Relaxed structures: CdHg2Zn2S5

Biaxial strain was applied to CdHg2Zn2S5 in the (010) plane. Positive strain is tensile. Indices refer to the conventional cell of the ordered crystal (Imm2). The atoms and the rest of the lattice relaxed, so that the only stress is the imposed one.

CdHg2Zn2S5 (Imm2), relaxed in PBE (VASP):
{"group": "Imm2", "cell": {"a": 4.052, "b": 20.502, "c": 5.741}, "sites": [["Cd", "2a", 0, 0, 0.0023], ["Hg", "4d", 0, 0.3914, 0.9961], ["S", "2b", 0, 0.5, 0.7687], ["S", "4d", 0, 0.1074, 0.7754], ["S", "4d", 0, 0.2915, 0.7225], ["Zn", "4d", 0, 0.2042, 0.9955]]}

CdHg2Zn2S5 (Imm2), -1.5% biaxial strain in the (010) plane, relaxed in r2SCAN (VASP):
{"group": "Imm2", "cell": {"a": 3.942, "b": 20.623, "c": 5.589}, "sites": [["Cd", "2a", 0, 0, 0.9965], ["Hg", "4d", 0, 0.3906, 0.9889], ["S", "2b", 0, 0.5, 0.7762], ["S", "4d", 0, 0.1077, 0.7805], ["S", "4d", 0, 0.2907, 0.7246], ["Zn", "4d", 0, 0.2038, 0.9947]]}

CdHg2Zn2S5 (Imm2), -1.5% biaxial strain in the (010) plane, relaxed in PBE (VASP):
{"group": "Imm2", "cell": {"a": 3.992, "b": 20.76, "c": 5.655}, "sites": [["Cd", "2a", 0, 0, 0.9982], ["Hg", "4d", 0, 0.3912, 0.9914], ["S", "2b", 0, 0.5, 0.7728], ["S", "4d", 0, 0.1075, 0.7787], ["S", "4d", 0, 0.2912, 0.7248], ["Zn", "4d", 0, 0.2038, 0.9946]]}

CdHg2Zn2S5 (Imm2), -0.75% biaxial strain in the (010) plane, relaxed in r2SCAN (VASP):
{"group": "Imm2", "cell": {"a": 3.972, "b": 20.487, "c": 5.631}, "sites": [["Cd", "2a", 0, 0, 0.0012], ["Hg", "4d", 0, 0.3906, 0.0085], ["S", "2b", 0, 0.5, 0.2261], ["S", "4d", 0, 0.1077, 0.2214], ["S", "4d", 0, 0.2908, 0.2768], ["Zn", "4d", 0, 0.204, 0.0047]]}

CdHg2Zn2S5 (Imm2), -0.75% biaxial strain in the (010) plane, relaxed in PBE (VASP):
{"group": "Imm2", "cell": {"a": 4.022, "b": 20.629, "c": 5.698}, "sites": [["Cd", "2a", 0, 0, 0.9997], ["Hg", "4d", 0, 0.3913, 0.0062], ["S", "2b", 0, 0.5, 0.2293], ["S", "4d", 0, 0.1074, 0.223], ["S", "4d", 0, 0.2913, 0.2764], ["Zn", "4d", 0, 0.204, 0.0049]]}

CdHg2Zn2S5 (Imm2), +0.75% biaxial strain in the (010) plane, relaxed in r2SCAN (VASP):
{"group": "Imm2", "cell": {"a": 4.032, "b": 20.216, "c": 5.716}, "sites": [["Cd", "2a", 0, 0, 0.003], ["Hg", "4d", 0, 0.3909, 0.9966], ["S", "2b", 0, 0.5, 0.7693], ["S", "4d", 0, 0.1077, 0.7751], ["S", "4d", 0, 0.2911, 0.7207], ["Zn", "4d", 0, 0.2044, 0.9964]]}

CdHg2Zn2S5 (Imm2), +0.75% biaxial strain in the (010) plane, relaxed in PBE (VASP):
{"group": "Imm2", "cell": {"a": 4.083, "b": 20.377, "c": 5.784}, "sites": [["Cd", "2a", 0, 0, 0.9957], ["Hg", "4d", 0, 0.3915, 0.0017], ["S", "2b", 0, 0.5, 0.2331], ["S", "4d", 0, 0.1074, 0.2261], ["S", "4d", 0, 0.2916, 0.2785], ["Zn", "4d", 0, 0.2043, 0.0043]]}

CdHg2Zn2S5 (Imm2), +1.5% biaxial strain in the (010) plane, relaxed in r2SCAN (VASP):
{"group": "Imm2", "cell": {"a": 4.062, "b": 20.085, "c": 5.759}, "sites": [["Cd", "2a", 0, 0, 0.9952], ["Hg", "4d", 0, 0.391, 0.0009], ["S", "2b", 0, 0.5, 0.2329], ["S", "4d", 0, 0.1077, 0.2265], ["S", "4d", 0, 0.2913, 0.2804], ["Zn", "4d", 0, 0.2046, 0.0032]]}

CdHg2Zn2S5 (Imm2), +1.5% biaxial strain in the (010) plane, relaxed in PBE (VASP):
{"group": "Imm2", "cell": {"a": 4.113, "b": 20.258, "c": 5.827}, "sites": [["Cd", "2a", 0, 0, 0.9937], ["Hg", "4d", 0, 0.3916, 0.9997], ["S", "2b", 0, 0.5, 0.2348], ["S", "4d", 0, 0.1073, 0.2275], ["S", "4d", 0, 0.2917, 0.2794], ["Zn", "4d", 0, 0.2044, 0.0042]]}

CdHg2Zn2S5 (Imm2), +1.5% biaxial strain in the (010) plane, other dimensions held, relaxed in r2SCAN (VASP):
{"group": "Imm2", "cell": {"a": 4.062, "b": 20.353, "c": 5.759}, "sites": [["Cd", "2a", 0, 0, 0.9962], ["Hg", "4d", 0, 0.391, 0.0028], ["S", "2b", 0, 0.5, 0.2314], ["S", "4d", 0, 0.1076, 0.2252], ["S", "4d", 0, 0.2913, 0.2787], ["Zn", "4d", 0, 0.2042, 0.0044]]}

CdHg2Zn2S5 (Imm2), +1.5% biaxial strain in the (010) plane, other dimensions held, relaxed in PBE (VASP):
{"group": "Imm2", "cell": {"a": 4.113, "b": 20.502, "c": 5.827}, "sites": [["Cd", "2a", 0, 0, 0.9949], ["Hg", "4d", 0, 0.3917, 0.0011], ["S", "2b", 0, 0.5, 0.2339], ["S", "4d", 0, 0.1073, 0.2263], ["S", "4d", 0, 0.2918, 0.2781], ["Zn", "4d", 0, 0.2044, 0.0052]]}
